Relaxed structures: Cu2O

Films of Cu2O were cut with (100) or (110) faces. Each has the bulk's composition, and bare surfaces. The in-plane lattice was held at the bulk's, and all atoms relaxed.

Cu2O (Cmcm), relaxed in HSE06:
{"group": "Cmcm", "cell": {"a": 3.703, "b": 7.615, "c": 5.982}, "sites": [["Cu", "4a", 0, 0, 0], ["Cu", "4c", 0, 0.325, 0.75], ["O", "4c", 0, 0.1443, 0.25]]}

The (100) surface of Cu2O (Cmcm), 11.0 Å film, relaxed in HSE06:
36
Lattice="5.9856 0 0 0 7.6233 0 0 0 22.1945" pbc="T T F"
O 4.489 2.782 6.079
Cu 0 3.812 6.057
Cu 2.993 3.812 6.057
O 1.496 4.841 6.079
Cu 1.496 2.648 7.714
Cu 4.489 4.976 7.714
Cu 4.489 2.519 7.909
Cu 1.496 5.104 7.909
Cu 0 0 8.597
Cu 2.993 0 8.597
O 1.496 1.043 8.694
O 4.489 6.581 8.694
O 4.489 2.685 9.798
Cu 0 3.812 9.779
Cu 2.993 3.812 9.779
O 1.496 4.938 9.798
Cu 1.496 1.248 10.546
Cu 4.489 6.375 10.546
Cu 4.489 2.564 11.649
Cu 1.496 5.059 11.649
Cu 0 0 12.415
Cu 2.993 0 12.415
O 1.496 1.127 12.397
O 4.489 6.497 12.397
O 4.489 2.769 13.5
O 1.496 4.854 13.5
Cu 0 3.812 13.597
Cu 2.993 3.812 13.597
Cu 1.496 1.292 14.285
Cu 4.489 6.331 14.285
Cu 4.489 1.164 14.481
Cu 1.496 6.459 14.481
Cu 0 0 16.138
Cu 2.993 0 16.138
O 1.496 1.03 16.116
O 4.489 6.594 16.116

The (100) surface of Cu2O (Cmcm), 11.0 Å film, relaxed in PBEsol:
36
Lattice="5.7892 0 0 0 7.2049 0 0 0 22.1945" pbc="T T F"
O 4.342 2.496 5.985
O 1.447 4.709 5.985
Cu 0 3.602 6.056
Cu 2.895 3.602 6.056
Cu 4.342 2.209 7.821
Cu 1.447 2.595 7.755
Cu 4.342 4.61 7.755
Cu 1.447 4.996 7.821
Cu 0 0 8.704
Cu 2.895 0 8.704
O 1.447 1.069 8.81
O 4.342 6.136 8.81
O 4.342 2.398 9.719
Cu 0 3.602 9.741
Cu 2.895 3.602 9.741
O 1.447 4.807 9.719
Cu 1.447 1.377 10.644
Cu 4.342 5.828 10.644
Cu 4.342 2.226 11.551
Cu 1.447 4.979 11.551
Cu 0 0 12.454
Cu 2.895 0 12.454
O 1.447 1.205 12.476
O 4.342 6 12.476
O 4.342 2.533 13.385
O 1.447 4.671 13.385
Cu 0 3.602 13.491
Cu 2.895 3.602 13.491
Cu 4.342 1.007 14.439
Cu 1.447 1.393 14.374
Cu 4.342 5.812 14.374
Cu 1.447 6.198 14.439
Cu 0 0 16.139
Cu 2.895 0 16.139
O 1.447 1.107 16.209
O 4.342 6.098 16.209

The (100) surface of Cu2O (Cmcm), 11.0 Å film, relaxed in r2SCAN:
36
Lattice="5.8888 0 0 0 7.2127 0 0 0 22.1945" pbc="T T F"
O 4.417 2.53 5.988
Cu 0 3.606 6.036
Cu 2.944 3.606 6.036
O 1.472 4.682 5.988
Cu 1.472 2.569 7.709
Cu 4.417 4.643 7.709
Cu 4.417 2.235 7.824
Cu 1.472 4.978 7.824
Cu 0 0 8.669
Cu 2.944 0 8.669
O 1.472 1.048 8.787
O 4.417 6.164 8.787
O 4.417 2.432 9.724
Cu 0 3.606 9.732
Cu 2.944 3.606 9.732
O 1.472 4.781 9.724
Cu 1.472 1.32 10.63
Cu 4.417 5.893 10.63
Cu 4.417 2.286 11.565
Cu 1.472 4.927 11.565
Cu 0 0 12.463
Cu 2.944 0 12.463
O 1.472 1.174 12.47
O 4.417 6.039 12.47
O 4.417 2.558 13.408
O 1.472 4.655 13.408
Cu 0 3.606 13.526
Cu 2.944 3.606 13.526
Cu 1.472 1.371 14.371
Cu 4.417 5.842 14.371
Cu 4.417 1.037 14.485
Cu 1.472 6.176 14.485
Cu 0 0 16.158
Cu 2.944 0 16.158
O 1.472 1.076 16.207
O 4.417 6.137 16.207

The (100) surface of Cu2O (Cmcm), 11.0 Å film, relaxed in r2SCAN+rVV10:
36
Lattice="5.8215 0 0 0 7.1361 0 0 0 22.1945" pbc="T T F"
O 4.366 2.472 5.959
Cu 0 3.568 6.009
Cu 2.911 3.568 6.009
O 1.455 4.664 5.959
Cu 1.455 2.544 7.689
Cu 4.366 4.592 7.689
Cu 4.366 2.183 7.794
Cu 1.455 4.953 7.794
Cu 0 0 8.701
Cu 2.911 0 8.701
O 1.455 1.068 8.824
O 4.366 6.068 8.824
O 4.366 2.376 9.694
Cu 0 3.568 9.717
Cu 2.911 3.568 9.717
O 1.455 4.76 9.694
Cu 1.455 1.348 10.663
Cu 4.366 5.788 10.663
Cu 4.366 2.22 11.531
Cu 1.455 4.916 11.531
Cu 0 0 12.477
Cu 2.911 0 12.477
O 1.455 1.192 12.501
O 4.366 5.944 12.501
O 4.366 2.5 13.371
O 1.455 4.636 13.371
Cu 0 3.568 13.494
Cu 2.911 3.568 13.494
Cu 1.455 1.385 14.4
Cu 4.366 5.751 14.4
Cu 4.366 1.024 14.505
Cu 1.455 6.112 14.505
Cu 0 0 16.185
Cu 2.911 0 16.185
O 1.455 1.096 16.236
O 4.366 6.04 16.236

The (110) surface of Cu2O (Cmcm), 13.1 Å film, relaxed in HSE06:
24
Lattice="5.9856 0 0 0 4.2367 0 0 0 24.8454" pbc="T T F"
O 4.489 1.16 6.892
Cu 3.063 2.182 7.296
Cu 5.915 2.182 7.296
O 1.496 3.028 7.774
Cu 1.496 0.577 8.333
Cu 4.489 0.291 8.509
Cu 1.496 2.598 9.611
O 4.489 3.934 10.3
Cu 0.027 0.677 10.729
Cu 2.965 0.677 10.729
O 1.496 1.705 11.258
Cu 4.489 2.92 11.851
Cu 1.496 1.033 12.995
O 4.489 2.248 13.587
Cu 3.02 3.276 14.116
Cu 5.958 3.276 14.116
O 1.496 0.019 14.546
Cu 4.489 1.354 15.235
Cu 1.496 3.661 16.336
Cu 4.489 3.376 16.512
O 4.489 0.924 17.071
Cu 0.07 1.771 17.55
Cu 2.923 1.771 17.55
O 1.496 2.793 17.953

The (110) surface of Cu2O (Cmcm), 13.1 Å film, relaxed in PBEsol:
24
Lattice="5.7892 0 0 0 4.0446 0 0 0 24.8454" pbc="T T F"
O 4.342 1.198 6.88
Cu 2.999 2.264 7.415
Cu 5.685 2.264 7.415
O 1.447 3.129 7.847
Cu 4.342 0.314 8.498
Cu 1.447 0.799 8.555
Cu 1.447 2.779 9.763
O 4.342 3.826 10.302
Cu 0.049 0.79 10.755
Cu 2.846 0.79 10.755
O 1.447 1.855 11.409
Cu 4.342 2.74 11.783
Cu 1.447 1.033 13.063
O 4.342 1.919 13.436
Cu 2.943 2.983 14.09
Cu 5.74 2.983 14.09
O 1.447 3.992 14.543
Cu 4.342 0.995 15.082
Cu 4.342 2.974 16.29
Cu 1.447 3.46 16.348
O 4.342 0.644 16.998
Cu 0.105 1.51 17.43
Cu 2.79 1.51 17.43
O 1.447 2.575 17.965

The (110) surface of Cu2O (Cmcm), 13.1 Å film, relaxed in r2SCAN:
24
Lattice="5.8888 0 0 0 4.0514 0 0 0 24.8454" pbc="T T F"
O 4.417 1.237 6.863
Cu 3.043 2.276 7.38
Cu 5.79 2.276 7.38
O 1.472 3.101 7.863
Cu 4.417 0.343 8.477
Cu 1.472 0.8 8.509
Cu 1.472 2.768 9.768
O 4.417 3.855 10.287
Cu 0.046 0.783 10.748
Cu 2.898 0.783 10.748
O 1.472 1.816 11.401
Cu 4.417 2.765 11.774
Cu 1.472 1.015 13.072
O 4.417 1.964 13.444
Cu 2.991 2.996 14.097
Cu 5.842 2.996 14.097
O 1.472 3.976 14.559
Cu 4.417 1.012 15.077
Cu 4.417 2.98 16.336
Cu 1.472 3.437 16.368
O 4.417 0.679 16.982
Cu 0.099 1.504 17.466
Cu 2.845 1.504 17.466
O 1.472 2.543 17.982

The (110) surface of Cu2O (Cmcm), 13.1 Å film, relaxed in r2SCAN+rVV10:
24
Lattice="5.8215 0 0 0 4.019 0 0 0 24.8454" pbc="T T F"
O 4.366 1.221 6.84
Cu 3.015 2.28 7.372
Cu 5.717 2.28 7.372
O 1.455 3.101 7.891
Cu 4.366 0.35 8.468
Cu 1.455 0.833 8.531
Cu 1.455 2.787 9.798
O 4.366 3.827 10.274
Cu 0.045 0.799 10.758
Cu 2.865 0.799 10.758
O 1.455 1.839 11.432
Cu 4.366 2.747 11.764
Cu 1.455 1.002 13.081
O 4.366 1.911 13.413
Cu 2.956 2.95 14.087
Cu 5.776 2.95 14.087
O 1.455 3.942 14.572
Cu 4.366 0.963 15.047
Cu 4.366 2.916 16.315
Cu 1.455 3.399 16.377
O 4.366 0.648 16.954
Cu 0.104 1.469 17.474
Cu 2.806 1.469 17.474
O 1.455 2.528 18.006
